Relaxed structures: Zr6Ti12O

One point defect at a time was put into Zr6Ti12O: Ti vacancy (13-fold site); Zr vacancy; H interstitial. The perfect cell has 38 atoms. Its lattice was held, and the atoms relaxed.

Zr6Ti12O (R-3m), relaxed in PBEsol:
{"group": "R-3m", "cell": {"a": 9.035, "c": 14.381}, "sites": [["O", "3a", 0, 0, 0], ["Ti", "18h", 0.1082, 0.2164, 0.0833], ["Ti", "18h", 0.1097, 0.2193, 0.4226], ["Zr", "18h", 0.1063, 0.5531, 0.414]]}

A neutral Ti vacancy (13-fold site) in Zr6Ti12O (R-3m), 38-atom cell, relaxed in r2SCAN:
37
Lattice="-9.1673 0 0 4.5836 -7.9391 0 4.5836 -2.6464 9.663" pbc="T T T"
O 4.585 -7.94 0.007
Ti -4.599 -6.24 1.226
Zr -1.559 -6.188 1.168
Zr 1.572 -6.2 1.229
Ti -3.082 -3.513 1.204
Zr -0.004 -3.494 1.168
Ti -7.677 -0.861 1.191
Ti -1.479 -0.837 1.226
Ti -6.094 -3.533 1.284
Ti -4.571 -0.895 1.284
Ti -4.606 -4.4 3.53
Ti -3.076 -1.751 3.53
Ti -0.028 -6.975 3.646
Ti -1.542 -4.403 3.577
Ti 1.443 -4.427 3.646
Ti -6.117 -1.761 3.551
Zr -3.055 -7.041 3.665
Zr -0.014 -1.773 3.665
Zr 2.979 -7.013 3.784
O -0.075 -5.249 4.736
Zr 0.049 -8.786 5.993
Ti -1.432 -6.127 6.027
Ti 0.006 -3.635 6.027
Zr 3.05 -3.588 5.993
Zr -3.039 -3.538 6.003
Ti 3.082 -8.901 6.145
Ti 6.114 -8.823 6.125
Ti 4.666 -6.157 6.145
Ti 3.088 -7.076 8.335
Ti 4.609 -9.714 8.39
Ti 6.133 -7.074 8.39
Ti 1.473 -9.71 8.474
Ti 7.691 -9.733 8.453
Zr 0.006 -7.098 8.476
Zr -1.531 -4.409 8.484
Zr 1.567 -4.395 8.476
Ti 4.562 -4.36 8.474

A neutral Ti vacancy (13-fold site) in Zr6Ti12O (R-3m), 38-atom cell, relaxed in PBEsol:
37
Lattice="-9.0346 0 0 4.5173 -7.8242 0 4.5173 -2.6081 9.5871" pbc="T T T"
O 0.004 -0.002 0.007
Ti -4.536 -6.138 1.214
Zr -1.538 -6.09 1.157
Zr 1.551 -6.112 1.218
Ti -3.051 -3.454 1.21
Zr -0.012 -3.447 1.157
Ti -7.551 -0.857 1.181
Ti -1.47 -0.826 1.214
Ti -6.001 -3.474 1.27
Ti -4.509 -0.89 1.27
Ti -4.548 -4.324 3.501
Ti -6.021 -1.74 3.533
Ti -3.046 -1.724 3.501
Zr -3.017 -6.933 3.636
Ti -0.033 -6.887 3.612
Ti 1.43 -4.352 3.612
Ti -1.536 -4.329 3.555
Zr -0.021 -1.745 3.636
Zr 2.931 -6.909 3.762
O -0.064 -5.179 4.702
Zr 0.059 -8.652 5.948
Zr 3.005 -3.55 5.948
Ti -1.411 -6.051 5.977
Ti 0.017 -3.577 5.977
Zr -2.998 -3.485 5.955
Ti 3.056 -8.78 6.094
Ti 6.022 -8.693 6.075
Ti 4.615 -6.081 6.094
Ti 4.543 -9.562 8.327
Ti 3.045 -6.974 8.26
Ti 6.035 -6.978 8.327
Ti 1.465 -9.566 8.411
Ti 7.572 -9.588 8.384
Zr 0.01 -6.994 8.409
Zr -1.508 -4.346 8.416
Zr 1.544 -4.336 8.409
Ti 4.5 -4.309 8.411

A neutral Zr vacancy in Zr6Ti12O (R-3m), 38-atom cell, relaxed in r2SCAN:
37
Lattice="-9.1673 0 0 4.5836 -7.9391 0 4.5836 -2.6464 9.663" pbc="T T T"
O 4.524 -7.905 0.039
Ti -4.538 -6.163 1.206
Zr -1.495 -6.198 1.163
Zr 0.036 -3.546 1.163
Ti -1.515 -0.928 1.206
Ti -7.73 -0.83 1.225
Ti -6.022 -3.657 1.282
Ti -3.058 -3.527 1.3
Ti -4.428 -0.896 1.282
Zr 2.974 -7.01 3.504
Ti -6.085 -1.78 3.468
Ti 0 -6.997 3.632
Ti -4.604 -4.397 3.568
Ti -1.477 -4.44 3.612
Ti 1.476 -4.44 3.632
Ti -3.078 -1.753 3.568
Zr -3.029 -7.037 3.668
Zr -0.004 -1.798 3.668
O -0.018 -5.283 4.824
Ti 1.521 -6.171 5.942
Zr -0.049 -8.798 6.008
Ti -1.48 -6.123 6.044
Zr -3.013 -3.553 6.014
Ti -0.021 -3.596 6.044
Zr 3.011 -3.497 6.008
Ti 3.051 -8.773 6.098
Ti 4.54 -6.195 6.098
Ti 6.098 -8.814 6.221
Ti 4.582 -9.69 8.386
Zr 0.02 -7.089 8.448
Ti 3.082 -7.072 8.361
Ti 6.099 -7.062 8.386
Zr 1.566 -4.413 8.448
Ti 1.456 -9.743 8.471
Ti 7.611 -9.687 8.546
Ti 4.581 -4.328 8.471
Zr -1.562 -4.391 8.592

A neutral Zr vacancy in Zr6Ti12O (R-3m), 38-atom cell, relaxed in PBEsol:
37
Lattice="-9.0346 0 0 4.5173 -7.8242 0 4.5173 -2.6081 9.5871" pbc="T T T"
O 4.466 -7.795 0.04
Ti -4.467 -6.066 1.198
Zr -1.46 -6.114 1.155
Zr 0.047 -3.503 1.155
Ti -1.497 -0.923 1.198
Ti -7.6 -0.828 1.212
Ti -5.931 -3.594 1.269
Ti -3.018 -3.474 1.289
Ti -4.37 -0.891 1.269
Zr 2.934 -6.91 3.478
Ti -4.541 -4.324 3.539
Ti -5.986 -1.76 3.454
Ti -3.043 -1.73 3.539
Zr -2.985 -6.938 3.639
Ti 0.007 -6.908 3.598
Ti -1.464 -4.371 3.58
Ti 1.468 -4.376 3.598
Zr -0.002 -1.77 3.639
O -0.016 -5.207 4.784
Ti 1.506 -6.086 5.899
Zr -0.054 -8.672 5.964
Ti 3.015 -8.644 6.047
Ti 4.476 -6.113 6.047
Ti -1.471 -6.043 5.991
Zr -2.973 -3.499 5.964
Ti -0.019 -3.529 5.991
Zr 2.966 -3.441 5.964
Ti 6 -8.681 6.172
Ti 4.507 -9.542 8.323
Ti 3.043 -6.973 8.297
Ti 5.999 -6.956 8.323
Ti 1.439 -9.591 8.405
Zr 0.014 -6.985 8.382
Zr 1.539 -4.344 8.382
Ti 4.508 -4.275 8.405
Ti 7.482 -9.536 8.504
Zr -1.538 -4.328 8.51

A neutral H interstitial in Zr6Ti12O (R-3m), 38-atom cell, relaxed in r2SCAN:
{"group": "R3m", "cell": {"a": 9.167, "c": 28.989}, "sites": [["H", "3a", 0, 0, 0.3278], ["O", "3a", 0, 0, 0.0002], ["O", "3a", 0, 0, 0.4996], ["Ti", "9b", 0.1071, 0.2142, 0.9585], ["Ti", "9b", 0.1075, 0.215, 0.4581], ["Ti", "9b", 0.1096, 0.5548, 0.9553], ["Ti", "9b", 0.1104, 0.2209, 0.7888], ["Ti", "9b", 0.2142, 0.1071, 0.0422], ["Ti", "9b", 0.2142, 0.1071, 0.5416], ["Ti", "9b", 0.2194, 0.1097, 0.7115], ["Ti", "9b", 0.2213, 0.1106, 0.2117], ["Zr", "9b", 0.1064, 0.5532, 0.293], ["Zr", "9b", 0.107, 0.5535, 0.7936], ["Zr", "9b", 0.2175, 0.435, 0.0404], ["Zr", "9b", 0.2196, 0.4391, 0.5404]]}

A neutral H interstitial in Zr6Ti12O (R-3m), 38-atom cell, relaxed in PBEsol:
{"group": "R3m", "cell": {"a": 9.035, "c": 28.761}, "sites": [["H", "3a", 0, 0, 0.3278], ["O", "3a", 0, 0, 0.0002], ["O", "3a", 0, 0, 0.4996], ["Ti", "9b", 0.1079, 0.2158, 0.9585], ["Ti", "9b", 0.1082, 0.2165, 0.4581], ["Ti", "9b", 0.1097, 0.2194, 0.7889], ["Ti", "9b", 0.1111, 0.5555, 0.9552], ["Ti", "9b", 0.2156, 0.1078, 0.5415], ["Ti", "9b", 0.2157, 0.1078, 0.0422], ["Ti", "9b", 0.218, 0.109, 0.7114], ["Ti", "9b", 0.2199, 0.11, 0.2116], ["Zr", "9b", 0.1065, 0.5532, 0.293], ["Zr", "9b", 0.1071, 0.5536, 0.7937], ["Zr", "9b", 0.2174, 0.4349, 0.0405], ["Zr", "9b", 0.2196, 0.4392, 0.5404]]}
